NiAsS4 (C2/m)

This crystal was built from MnAsS4 (C2/m) by replacing Mn by Ni.

Method
Structure relaxed by r2SCAN+rVV10 in our DFT code. Also run on that structure: the hybrid HSE06 (our DFT code). Relaxed separately: rVV10 (our DFT code).

Computing times, on virtual CPUs of a shared AMD EPYC server
Method | k-points | One run
r2SCAN+rVV10 (our DFT code) | 11×6×11 | 91 s on 1 CPU
r2SCAN+rVV10 (VASP) | 11×6×11 | not given
rVV10 (our DFT code) | 11×6×11 | 56 s on 1 CPU
MS-PBEl (VASP) | 11×6×11 | not given
r2SCAN (our DFT code) | 11×6×11 | 52 s on 1 CPU
HSE06 (our DFT code) | 10×6×10 | 54 s on 8 CPUs
PBEsol+DMFT (w2dynamics) | 10×6×10 | not given
One run is the wall time to compute the 6-atom cell from scratch, at fixed geometry with those k-points, plus any analysis of its bands, orbitals and charges, which differs between methods. DMFT's k-points and times are for primitive cells, which can have fewer atoms, and one run covers its bands and all the iterations of its loop.

The properties listed below are for a state with no moment on Ni. The formation energy's elemental references include the S8 molecule. HSE06 tends to make a metal's bands too wide and its moments too large, so a GGA is often nearer to measurement. The density of states is a broadened average over interpolated bands, and can be 20% or more from the value at the Fermi level itself.

Structure
The crystal is monoclinic, C2/m (No. 12), with a = 11.610 Å, b = 3.354 Å, c = 5.724 Å, β = 99.5°. Its sites are S 4i (0.1197, 0, 0.355), 4i (0.3871, 0, 0.114); Ni 2a (0, 0, 0); As 2d (0, 1/2, 1/2).

Properties
Property | Method and value
Formation energy (eV/atom) | r2SCAN+rVV10 gives −0.235, rVV10 gives −0.202
Volume per atom (Å³) | r2SCAN+rVV10 gives 18.32, rVV10 gives 18.79
Bulk modulus (GPa) | rVV10 gives 44
Density of states at E_F (states/eV per atom) | r2SCAN+rVV10 gives 0.55, HSE06 gives 0.39, rVV10 gives 0.62
Shear modulus (GPa) | rVV10 gives 17
Highest phonon at Γ (cm⁻¹) | r2SCAN+rVV10 gives 373, rVV10 gives 336

It has no band gap in r2SCAN+rVV10, and the states at the Fermi level are mainly S p and Ni d. It has none in HSE06 either. Local-orbital LDA in the program CP2K disagrees on the volume per atom, giving 16.90 Å³. Dynamical mean-field theory (PBEsol+DMFT in w2dynamics; U = 8.5 eV and J = 0.93 eV on Ni d; a static U of 2 eV on As p and 3 eV on S p) describes the paramagnet at 600 K. Such results depend on U and J, and some true Mott insulators stay metals. The paramagnet is a Fermi liquid. It has a mass enhancement of 1.2 and no large unscreened d moment.

Stability
At 0 K, r2SCAN+rVV10 finds no imaginary vibration at the zone centre.